Relaxed structures: WMoSe3Te

A uniaxial stress strained WMoSe3Te along [1-100]. Positive strain is tensile. The atoms and the rest of the lattice relaxed, so that the only stress is the imposed one.

WMoSe3Te (P3m1), -1.5% uniaxial strain along [1-100], relaxed in rev-vdW-DF2 (VASP):
{"group": "Cm", "cell": {"a": 5.731, "b": 3.37, "c": 26.709, "beta": 90.01}, "sites": [["Mo", "2a", 0.1661, 0.5, 0.1218], ["Mo", "2a", 0.1662, 0.5, 0.6207], ["Se", "2a", 0.1684, 0.5, 0.816], ["Se", "2a", 0.1685, 0.5, 0.9413], ["Se", "2a", 0.1687, 0.5, 0.4411], ["Se", "2a", 0.3313, 0, 0.5588], ["Se", "2a", 0.3315, 0, 0.0595], ["Se", "2a", 0.3316, 0, 0.1842], ["Te", "2a", 0.1685, 0.5, 0.3072], ["Te", "2a", 0.3314, 0, 0.6919], ["W", "2a", 0.3338, 0, 0.3788], ["W", "2a", 0.3339, 0, 0.8787]]}

WMoSe3Te (P3m1), -3% uniaxial strain along [1-100], relaxed in rev-vdW-DF2 (VASP):
{"group": "Cm", "cell": {"a": 5.644, "b": 3.383, "c": 26.778, "beta": 90.02}, "sites": [["Mo", "2a", 0.1657, 0.5, 0.1218], ["Mo", "2a", 0.1662, 0.5, 0.6207], ["Se", "2a", 0.1702, 0.5, 0.8159], ["Se", "2a", 0.1704, 0.5, 0.9414], ["Se", "2a", 0.1704, 0.5, 0.4412], ["Se", "2a", 0.3296, 0, 0.5588], ["Se", "2a", 0.3296, 0, 0.0594], ["Se", "2a", 0.3298, 0, 0.1842], ["Te", "2a", 0.17, 0.5, 0.307], ["Te", "2a", 0.33, 0, 0.6921], ["W", "2a", 0.3338, 0, 0.3788], ["W", "2a", 0.3343, 0, 0.8787]]}

WMoSe3Te (P3m1), -4.5% uniaxial strain along [1-100], relaxed in rev-vdW-DF2 (VASP):
{"group": "Cm", "cell": {"a": 5.557, "b": 3.398, "c": 26.84, "beta": 90.05}, "sites": [["Mo", "2a", 0.1654, 0.5, 0.1218], ["Mo", "2a", 0.1659, 0.5, 0.6207], ["Se", "2a", 0.1721, 0.5, 0.8158], ["Se", "2a", 0.1725, 0.5, 0.9415], ["Se", "2a", 0.1727, 0.5, 0.4412], ["Se", "2a", 0.3274, 0, 0.5587], ["Se", "2a", 0.3276, 0, 0.0593], ["Se", "2a", 0.328, 0, 0.1843], ["Te", "2a", 0.1718, 0.5, 0.3069], ["Te", "2a", 0.3281, 0, 0.6922], ["W", "2a", 0.334, 0, 0.3788], ["W", "2a", 0.3346, 0, 0.8787]]}

WMoSe3Te (P3m1), -4.5% uniaxial strain along [1-100], other dimensions held, relaxed in rev-vdW-DF2 (VASP):
{"group": "Cm", "cell": {"a": 5.557, "b": 3.359, "c": 26.635, "beta": 90.0}, "sites": [["Mo", "2a", 0.1657, 0.5, 0.8782], ["Mo", "2a", 0.1663, 0.5, 0.3793], ["Se", "2a", 0.171, 0.5, 0.1849], ["Se", "2a", 0.171, 0.5, 0.0578], ["Se", "2a", 0.1712, 0.5, 0.5581], ["Se", "2a", 0.3289, 0, 0.9414], ["Se", "2a", 0.3289, 0, 0.8151], ["Se", "2a", 0.329, 0, 0.4419], ["Te", "2a", 0.1709, 0.5, 0.6939], ["Te", "2a", 0.3292, 0, 0.307], ["W", "2a", 0.3338, 0, 0.6212], ["W", "2a", 0.3342, 0, 0.1213]]}
